Relaxed structures: La4Pt3Ni

One point defect at a time was put into La4Pt3Ni: La vacancy (next to 1 Ni and 6 Pt); Ni interstitial. The perfect cell has 32 atoms. Its lattice was held, and the atoms relaxed.

La4Pt3Ni (Pmm2), relaxed in r2SCAN:
{"group": "Pmm2", "cell": {"a": 3.979, "b": 4.497, "c": 11.07}, "sites": [["La", "1a", 0, 0, 0.2756], ["La", "1b", 0, 0.5, 0.9986], ["La", "1c", 0.5, 0, 0.7731], ["La", "1d", 0.5, 0.5, 0.5079], ["Ni", "1b", 0, 0.5, 0.7223], ["Pt", "1a", 0, 0, 0.5587], ["Pt", "1c", 0.5, 0, 0.047], ["Pt", "1d", 0.5, 0.5, 0.2313]]}

La4Pt3Ni (Pmm2), relaxed in PBEsol:
{"group": "Pmm2", "cell": {"a": 3.934, "b": 4.452, "c": 10.871}, "sites": [["La", "1a", 0, 0, 0.2761], ["La", "1b", 0, 0.5, 0.9979], ["La", "1c", 0.5, 0, 0.7739], ["La", "1d", 0.5, 0.5, 0.5076], ["Ni", "1b", 0, 0.5, 0.7217], ["Pt", "1a", 0, 0, 0.5592], ["Pt", "1c", 0.5, 0, 0.048], ["Pt", "1d", 0.5, 0.5, 0.2299]]}

La4Pt3Ni (Pmm2), relaxed in r2SCAN+rVV10:
{"group": "Pmm2", "cell": {"a": 3.958, "b": 4.477, "c": 10.993}, "sites": [["La", "1a", 0, 0, 0.9979], ["La", "1b", 0, 0.5, 0.2758], ["La", "1c", 0.5, 0, 0.5078], ["La", "1d", 0.5, 0.5, 0.7735], ["Ni", "1a", 0, 0, 0.7228], ["Pt", "1b", 0, 0.5, 0.5584], ["Pt", "1c", 0.5, 0, 0.2309], ["Pt", "1d", 0.5, 0.5, 0.0474]]}

A neutral La vacancy (next to 1 Ni and 6 Pt) in La4Pt3Ni (Pmm2), 32-atom cell, relaxed in r2SCAN:
{"group": "Fmm2", "cell": {"a": 8.993, "b": 15.918, "c": 22.141}, "sites": [["La", "4a", 0, 0, 0.4989], ["La", "8b", 0.25, 0.25, 0.1384], ["La", "8c", 0, 0.1238, 0.7515], ["La", "8c", 0, 0.1243, 0.256], ["La", "8c", 0, 0.2494, 0.9984], ["La", "8d", 0.2355, 0, 0.1301], ["La", "16e", 0.2414, 0.1217, 0.89], ["Ni", "4a", 0, 0, 0.3659], ["Ni", "4a", 0, 0, 0.8422], ["Ni", "8c", 0, 0.2498, 0.8621], ["Pt", "8b", 0.25, 0.25, 0.2846], ["Pt", "8c", 0, 0.1229, 0.6164], ["Pt", "8c", 0, 0.1316, 0.1157], ["Pt", "8d", 0.2448, 0, 0.2782], ["Pt", "16e", 0.2438, 0.1297, 0.5249]]}

A neutral La vacancy (next to 1 Ni and 6 Pt) in La4Pt3Ni (Pmm2), 32-atom cell, relaxed in PBEsol:
{"group": "Fmm2", "cell": {"a": 8.904, "b": 15.735, "c": 21.741}, "sites": [["La", "4a", 0, 0, 0.5012], ["La", "8b", 0.25, 0.25, 0.3614], ["La", "8c", 0, 0.1239, 0.2484], ["La", "8c", 0, 0.1248, 0.7442], ["La", "8c", 0, 0.2495, 0.5021], ["La", "8d", 0.2355, 0, 0.8691], ["La", "16e", 0.2403, 0.1215, 0.1097], ["Ni", "4a", 0, 0, 0.1561], ["Ni", "4a", 0, 0, 0.6354], ["Ni", "8c", 0, 0.2489, 0.6381], ["Pt", "8b", 0.25, 0.25, 0.2154], ["Pt", "8c", 0, 0.1226, 0.3844], ["Pt", "8c", 0, 0.1316, 0.8854], ["Pt", "8d", 0.2443, 0, 0.7218], ["Pt", "16e", 0.2457, 0.1292, 0.4746]]}

A neutral La vacancy (next to 1 Ni and 6 Pt) in La4Pt3Ni (Pmm2), 32-atom cell, relaxed in r2SCAN+rVV10:
{"group": "Fmm2", "cell": {"a": 8.954, "b": 15.833, "c": 21.985}, "sites": [["La", "4a", 0, 0, 0.5014], ["La", "8b", 0.25, 0.25, 0.3615], ["La", "8c", 0, 0.1239, 0.2485], ["La", "8c", 0, 0.1246, 0.7439], ["La", "8c", 0, 0.2497, 0.5021], ["La", "8d", 0.2357, 0, 0.8693], ["La", "16e", 0.24, 0.1212, 0.1097], ["Ni", "4a", 0, 0, 0.1567], ["Ni", "4a", 0, 0, 0.6344], ["Ni", "8c", 0, 0.2493, 0.6375], ["Pt", "8b", 0.25, 0.25, 0.2155], ["Pt", "8c", 0, 0.1228, 0.3841], ["Pt", "8c", 0, 0.1314, 0.8849], ["Pt", "8d", 0.2449, 0, 0.7222], ["Pt", "16e", 0.2458, 0.1288, 0.475]]}

A neutral Ni interstitial in La4Pt3Ni (Pmm2), 32-atom cell, relaxed in r2SCAN:
{"group": "Fmm2", "cell": {"a": 8.993, "b": 15.918, "c": 22.141}, "sites": [["La", "4a", 0, 0, 0.3868], ["La", "4a", 0, 0, 0.8771], ["La", "8b", 0.25, 0.25, 0.0143], ["La", "8c", 0, 0.1234, 0.6276], ["La", "8c", 0, 0.1281, 0.1303], ["La", "8c", 0, 0.2491, 0.8796], ["La", "8d", 0.2159, 0, 0.0132], ["La", "16e", 0.2476, 0.1243, 0.266], ["Ni", "4a", 0, 0, 0.5266], ["Ni", "8c", 0, 0.1325, 0.9884], ["Ni", "8c", 0, 0.1369, 0.4863], ["Pt", "4a", 0, 0, 0.2455], ["Pt", "4a", 0, 0, 0.742], ["Pt", "8b", 0.25, 0.25, 0.1523], ["Pt", "8c", 0, 0.249, 0.7436], ["Pt", "8d", 0.2455, 0, 0.1519], ["Pt", "16e", 0.2479, 0.1267, 0.9056]]}

A neutral Ni interstitial in La4Pt3Ni (Pmm2), 32-atom cell, relaxed in PBEsol:
{"group": "Fmm2", "cell": {"a": 8.904, "b": 15.735, "c": 21.741}, "sites": [["La", "4a", 0, 0, 0.1227], ["La", "4a", 0, 0, 0.6128], ["La", "8b", 0.25, 0.25, 0.4852], ["La", "8c", 0, 0.124, 0.3728], ["La", "8c", 0, 0.1278, 0.8701], ["La", "8c", 0, 0.2491, 0.1207], ["La", "8d", 0.2153, 0, 0.9868], ["La", "16e", 0.2475, 0.1242, 0.7337], ["Ni", "4a", 0, 0, 0.472], ["Ni", "8c", 0, 0.1337, 0.0122], ["Ni", "8c", 0, 0.1389, 0.514], ["Pt", "4a", 0, 0, 0.2587], ["Pt", "4a", 0, 0, 0.7554], ["Pt", "8b", 0.25, 0.25, 0.3469], ["Pt", "8c", 0, 0.2488, 0.257], ["Pt", "8d", 0.2465, 0, 0.8482], ["Pt", "16e", 0.2482, 0.127, 0.094]]}

A neutral Ni interstitial in La4Pt3Ni (Pmm2), 32-atom cell, relaxed in r2SCAN+rVV10:
{"group": "Fmm2", "cell": {"a": 8.954, "b": 15.833, "c": 21.985}, "sites": [["La", "4a", 0, 0, 0.1229], ["La", "4a", 0, 0, 0.6133], ["La", "8b", 0.25, 0.25, 0.4854], ["La", "8c", 0, 0.1237, 0.3728], ["La", "8c", 0, 0.128, 0.8701], ["La", "8c", 0, 0.2491, 0.1205], ["La", "8d", 0.2154, 0, 0.9869], ["La", "16e", 0.2476, 0.1242, 0.7339], ["Ni", "4a", 0, 0, 0.4735], ["Ni", "8c", 0, 0.1333, 0.0113], ["Ni", "8c", 0, 0.138, 0.5133], ["Pt", "4a", 0, 0, 0.2583], ["Pt", "4a", 0, 0, 0.7547], ["Pt", "8b", 0.25, 0.25, 0.3474], ["Pt", "8c", 0, 0.2488, 0.2564], ["Pt", "8d", 0.2458, 0, 0.8483], ["Pt", "16e", 0.2481, 0.1268, 0.0944]]}
